Tetragonal V2AgPd5 from first principles

V2AgPd5 was derived from VPd3 (Pm-3m) by replacing 16.7% of the Pd by Ni in an ordered pattern, then replacing Ni by Ag.

Method
Structure relaxed by r2SCAN in our DFT code. Also run on that structure: PBEsol+SOC (VASP). Relaxed separately: PBEsol (our DFT code).

Computing times, on virtual CPUs of a shared AMD EPYC server
Method | k-points | One run
r2SCAN (our DFT code) | 9×9×9 | 2.7 min on 1 CPU
PBEsol (our DFT code) | 9×9×9 | 94 s on 1 CPU
PBEsol+SOC (VASP) | 9×9×9 | not given
r2SCAN (our DFT code, second run) | 9×9×9 | 1.9 min on 1 CPU
PBEsol+DMFT (w2dynamics) | 8×8×8 | not given
One run is the wall time to compute the 8-atom cell from scratch, at fixed geometry with those k-points, plus any analysis of its bands, orbitals and charges, which differs between methods. DMFT's k-points and times are for primitive cells, which can have fewer atoms, and one run covers its bands and all the iterations of its loop.

r2SCAN tends to overstate a metal's moments. Bulk V2AgPd5 was computed with parallel spins. At its relaxed geometry under PBEsol, the lower of two antiparallel starts ends about 30 meV per magnetic atom lower, so the moment, gap and stability given are not the ground state's.

Properties
Formation energy (eV/atom): r2SCAN gives −0.192, PBEsol gives −0.138
Spin moment per atom (μB): r2SCAN gives 0.47, PBEsol gives 0.43, PBEsol+SOC gives 0.43
Volume per atom (Å³): r2SCAN gives 14.96, PBEsol gives 14.45
Bulk modulus (GPa): PBEsol gives 194

It has no band gap in r2SCAN, and the states at the Fermi level are mainly V d and Pd d. VdW-DF2 in the program VASP disagrees on the volume per atom, giving 16.63 Å³. Dynamical mean-field theory (PBEsol+DMFT in w2dynamics; U = 5.1 eV and J = 0.7 eV on Pd d; U = 4.9 eV and J = 0.64 eV on V d) describes the paramagnet at 600 K. Such results depend on U and J. The paramagnet is a metal whose carriers scatter strongly off the large moments of V, so no mass enhancement is given. It has unscreened d moments of up to 2.2 μB.

Stability
At 0 K, r2SCAN finds no imaginary vibration at the zone centre, though the machine-learned potential SevenNet-l3i5 finds it unstable, with imaginary vibration at the zone centre (down to 39i cm⁻¹).

Structure
The crystal is tetragonal (I4/mmm). Its primitive cell in JSON:
{"lattice_angstrom": [[3.823, 0.0, -3.9564], [-3.823, -3.9564, 0.0], [0.0, 3.9564, -3.9564]], "species": ["V", "V", "Ag", "Pd", "Pd", "Pd", "Pd", "Pd"], "fractional": [[0.0, 0.0, 0.0], [0.5, 0.5, 0.5], [0.5, 0.5, 0.0], [0.0, 0.0, 0.5], [0.0, 0.5, 0.5], [0.5, 0.0, 0.0], [0.0, 0.5, 0.0], [0.5, 0.0, 0.5]]}